Relaxed structures: AlNbO4

In AlNbO4, one O atom in 32 (site 2 of 4) was replaced by N or As. All runs used one cell of 48 atoms, in which the atoms and the lattice relaxed.

N substituting for O (site 2 of 4) in AlNbO4 (C2/m), 1 in 32, spin-polarized, relaxed in PBE:
48
Lattice="-3.0355 3.0393 6.2475 -0.7874 -4.2228 6.2475 11.6853 3.6174 -0.0156" pbc="T T T"
O 10.763 3.332 0.811
N 2.801 0.867 1.018
Al 9 2.786 1.082
O 7.113 2.202 1.256
Nb 0.775 0.24 1.532
O 9.145 2.831 2.942
O 0.628 0.194 3.322
O 7.042 0.198 3.265
O 5.922 3.815 3.265
Nb 8.992 2.784 4.737
Nb 3.727 -0.831 4.765
Nb 2.606 2.792 4.765
O 2.655 0.822 4.949
O 9.073 0.815 4.947
O 7.947 4.454 4.947
Al 7.201 0.237 5.122
Al 6.075 3.873 5.122
Al 0.776 0.24 5.154
O 6.973 2.159 5.338
O 1.695 -1.476 5.355
O -0.999 -0.309 5.38
O 5.425 -0.308 5.362
O 0.565 2.175 5.355
O 4.302 3.319 5.362
O 3.563 -0.852 7.101
O 0.885 0.274 7.114
O 7.294 0.267 7.112
O 2.458 2.716 7.101
O 8.818 2.73 7.086
O 6.169 3.9 7.112
Al 1.778 -1.416 7.348
Al 0.667 2.173 7.348
Al 7.068 2.188 7.354
O -0.129 -2.008 7.531
O -1.241 1.584 7.531
O 5.217 1.615 7.523
Nb -1.178 -0.365 7.707
Nb 5.268 -0.36 7.718
Nb 4.143 3.273 7.718
O 1.936 -1.371 9.211
O 0.823 2.225 9.211
O 7.242 2.242 9.225
O -1.297 -0.402 9.507
Nb 7.125 2.206 11.028
O 0.754 0.233 11.199
Al -1.097 -0.34 11.314
O 5.069 1.569 11.588
O -2.842 -0.88 11.667

As substituting for O (site 2 of 4) in AlNbO4 (C2/m), 1 in 32, spin-polarized, relaxed in PBE:
48
Lattice="-3.0492 3.0977 6.2536 -0.7657 -4.2786 6.2536 11.6625 3.6104 -0.0146" pbc="T T T"
O 10.72 3.319 0.796
Al 8.944 2.769 1.049
O 7.033 2.177 1.213
Nb 0.765 0.237 1.463
As 3.505 1.085 1.685
O 9.073 2.809 2.911
O 0.521 0.161 3.24
O 7.046 0.165 3.245
O 5.907 3.845 3.245
O 2.631 0.815 4.712
Nb 8.94 2.768 4.706
Nb 3.704 -0.9 4.803
Nb 2.548 2.835 4.803
O 9.065 0.778 4.928
O 7.919 4.48 4.928
Al 0.743 0.23 5.041
Al 7.19 0.198 5.103
Al 6.044 3.899 5.103
O -1.034 -0.32 5.348
O 6.957 2.154 5.332
O 1.684 -1.493 5.359
O 5.421 -0.348 5.353
O 0.546 2.183 5.359
O 4.276 3.349 5.353
O 0.81 0.251 7.003
O 3.512 -0.568 7.073
O 7.287 0.222 7.096
O 2.577 2.453 7.073
O 8.783 2.719 7.086
O 6.138 3.935 7.096
Al 7.046 2.181 7.343
Al 1.743 -1.205 7.398
Al 0.757 1.979 7.398
O -0.132 -2.037 7.53
O -1.26 1.606 7.53
O 5.263 1.629 7.551
Nb -1.206 -0.373 7.707
Nb 5.278 -0.366 7.701
Nb 4.148 3.284 7.701
O 7.248 2.244 9.226
O 1.753 -1.03 9.302
O 0.864 1.84 9.302
O -1.299 -0.402 9.514
Nb 7.089 2.194 11.022
Al -1.119 -0.346 11.327
O 0.703 0.218 11.505
O 5.058 1.566 11.572
O -2.847 -0.881 11.693
